Relaxed structures: Y5NiAu4

Films of Y5NiAu4 with (110) faces were cut to different thicknesses. Each has the bulk's composition, and bare surfaces. The in-plane lattice was held at the bulk's, and all atoms relaxed.

Y5NiAu4 (P4/mmm), relaxed in PBEsol:
{"group": "P4/mmm", "cell": {"a": 3.517, "c": 17.513}, "sites": [["Au", "2h", 0.5, 0.5, 0.1016], ["Au", "2h", 0.5, 0.5, 0.3068], ["Ni", "1d", 0.5, 0.5, 0.5], ["Y", "1a", 0, 0, 0], ["Y", "2g", 0, 0, 0.2041], ["Y", "2g", 0, 0, 0.4082]]}

The (110) surface of Y5NiAu4 (P4/mmm), 5.0 Å film, relaxed in r2SCAN:
20
Lattice="17.6224 0 0 0 5.0334 0 0 0 15.4864" pbc="T T F"
Y 0 2.517 6.433
Y 3.553 2.517 6.445
Y 14.069 2.517 6.445
Y 7.104 2.517 6.498
Y 10.518 2.517 6.498
Au 1.765 0 6.733
Au 5.291 0 6.707
Au 12.332 0 6.707
Au 15.858 0 6.733
Ni 8.811 0 7.056
Ni 8.811 2.517 8.431
Au 1.765 2.517 8.753
Au 5.291 2.517 8.78
Au 12.332 2.517 8.78
Au 15.858 2.517 8.753
Y 3.553 0 9.042
Y 7.104 0 8.988
Y 10.518 0 8.988
Y 14.069 0 9.042
Y 0 0 9.054

The (110) surface of Y5NiAu4 (P4/mmm), 5.0 Å film, relaxed in PBEsol:
20
Lattice="17.5125 0 0 0 4.9733 0 0 0 15.4864" pbc="T T F"
Y 0 2.487 6.431
Y 3.538 2.487 6.44
Y 13.975 2.487 6.44
Y 7.069 2.487 6.5
Y 10.444 2.487 6.5
Au 5.258 0 6.736
Au 12.254 0 6.736
Au 1.756 0 6.766
Au 15.756 0 6.766
Ni 8.756 0 7.054
Ni 8.756 2.487 8.433
Au 1.756 2.487 8.721
Au 15.756 2.487 8.721
Au 5.258 2.487 8.751
Au 12.254 2.487 8.751
Y 3.538 0 9.046
Y 7.069 0 8.987
Y 10.444 0 8.987
Y 13.975 0 9.046
Y 0 0 9.055

The (110) surface of Y5NiAu4 (P4/mmm), 7.5 Å film, relaxed in r2SCAN:
30
Lattice="17.6224 0 0 0 5.0334 0 0 0 17.9728" pbc="T T F"
Y 0 2.517 6.448
Y 3.564 2.517 6.425
Y 14.059 2.517 6.425
Au 1.783 0 6.644
Au 5.352 0 6.632
Au 12.271 0 6.632
Au 15.839 0 6.644
Y 7.138 2.517 6.585
Y 10.484 2.517 6.585
Ni 8.811 0 6.887
Y 0 0 8.986
Y 3.573 0 8.986
Y 7.168 0 8.986
Y 10.455 0 8.986
Y 14.049 0 8.986
Au 1.796 2.517 8.986
Au 5.278 2.517 8.986
Ni 8.811 2.517 8.986
Au 12.345 2.517 8.986
Au 15.826 2.517 8.986
Ni 8.811 0 11.086
Au 1.783 0 11.328
Au 5.352 0 11.341
Au 12.271 0 11.341
Au 15.839 0 11.328
Y 7.138 2.517 11.388
Y 10.484 2.517 11.388
Y 0 2.517 11.525
Y 3.564 2.517 11.548
Y 14.059 2.517 11.548

The (110) surface of Y5NiAu4 (P4/mmm), 7.5 Å film, relaxed in PBEsol:
30
Lattice="17.5125 0 0 0 4.9733 0 0 0 17.9728" pbc="T T F"
Y 3.551 2.487 6.441
Y 13.962 2.487 6.441
Y 0 2.487 6.474
Y 7.099 2.487 6.607
Y 10.414 2.487 6.607
Au 1.774 0 6.681
Au 5.321 0 6.666
Au 12.192 0 6.666
Au 15.738 0 6.681
Ni 8.756 0 6.902
Y 0 0 8.986
Y 3.556 0 8.986
Y 7.127 0 8.986
Y 10.385 0 8.986
Y 13.957 0 8.986
Au 1.795 2.487 8.986
Au 5.249 2.487 8.986
Ni 8.756 2.487 8.986
Au 12.263 2.487 8.986
Au 15.717 2.487 8.986
Ni 8.756 0 11.071
Au 1.774 0 11.292
Au 5.321 0 11.306
Au 12.192 0 11.306
Au 15.738 0 11.292
Y 7.099 2.487 11.366
Y 10.414 2.487 11.366
Y 0 2.487 11.499
Y 3.551 2.487 11.532
Y 13.962 2.487 11.532

The (110) surface of Y5NiAu4 (P4/mmm), 9.9 Å film, relaxed in r2SCAN:
40
Lattice="17.6224 0 0 0 5.0334 0 0 0 20.4592" pbc="T T F"
Y 0 2.517 6.32
Y 3.573 2.517 6.355
Y 14.05 2.517 6.355
Y 7.138 2.517 6.522
Y 10.484 2.517 6.522
Au 1.775 0 6.631
Au 15.847 0 6.631
Au 5.352 0 6.675
Au 12.27 0 6.675
Ni 8.811 0 6.979
Au 1.769 2.517 8.739
Ni 8.811 2.517 8.652
Au 15.853 2.517 8.739
Au 5.301 2.517 8.849
Au 12.322 2.517 8.849
Y 0 0 8.999
Y 3.543 0 8.997
Y 7.162 0 9.044
Y 10.46 0 9.044
Y 14.079 0 8.997
Y 7.162 2.517 11.415
Y 10.46 2.517 11.415
Y 0 2.517 11.46
Y 3.543 2.517 11.462
Y 14.079 2.517 11.462
Au 5.301 0 11.61
Au 12.322 0 11.61
Au 1.769 0 11.721
Au 15.853 0 11.721
Ni 8.811 0 11.807
Ni 8.811 2.517 13.48
Au 1.775 2.517 13.828
Au 5.352 2.517 13.784
Au 12.27 2.517 13.784
Au 15.847 2.517 13.828
Y 7.138 0 13.937
Y 10.484 0 13.937
Y 0 0 14.14
Y 3.573 0 14.104
Y 14.05 0 14.104

The (110) surface of Y5NiAu4 (P4/mmm), 9.9 Å film, relaxed in PBEsol:
40
Lattice="17.5125 0 0 0 4.9733 0 0 0 20.4592" pbc="T T F"
Y 0 2.487 6.348
Y 3.558 2.487 6.381
Y 13.955 2.487 6.381
Y 7.1 2.487 6.549
Y 10.412 2.487 6.549
Au 1.764 0 6.684
Au 5.319 0 6.728
Au 12.193 0 6.728
Au 15.749 0 6.684
Ni 8.756 0 7.013
Au 1.759 2.487 8.736
Ni 8.756 2.487 8.669
Au 15.753 2.487 8.736
Au 5.267 2.487 8.844
Au 12.246 2.487 8.844
Y 0 0 9.023
Y 3.521 0 9.019
Y 13.991 0 9.019
Y 7.12 0 9.063
Y 10.392 0 9.063
Y 0 2.487 11.437
Y 3.521 2.487 11.44
Y 7.12 2.487 11.396
Y 10.392 2.487 11.396
Y 13.991 2.487 11.44
Au 5.267 0 11.616
Au 12.246 0 11.616
Au 1.759 0 11.724
Au 15.753 0 11.724
Ni 8.756 0 11.79
Ni 8.756 2.487 13.446
Au 5.319 2.487 13.731
Au 12.193 2.487 13.731
Au 1.764 2.487 13.776
Au 15.749 2.487 13.776
Y 7.1 0 13.91
Y 10.412 0 13.91
Y 0 0 14.111
Y 3.558 0 14.078
Y 13.955 0 14.078
